Relaxed structures: ZnTiO3

In ZnTiO3, every Ti atom was replaced by Zr, Sn or Hf. Each began in the structure of ZnTiO3, and the atoms and the lattice relaxed within its symmetry.

ZnZrO3 (R3c), relaxed in PBE (VASP):
{"group": "R3c", "cell": {"a": 5.356, "c": 14.565}, "sites": [["O", "18b", 0.0329, 0.3527, 0.5658], ["Zn", "6a", 0, 0, 0.2765], ["Zr", "6a", 0, 0, 0.4966]]}

ZnZrO3 (R3c), held on the lattice of ZnTiO3, relaxed in PBE (VASP):
{"group": "R3c", "cell": {"a": 5.14, "c": 13.944}, "sites": [["O", "18b", 0.0317, 0.3644, 0.7713], ["Zn", "6a", 0, 0, 0.2161], ["Zr", "6a", 0, 0, 0.4995]]}
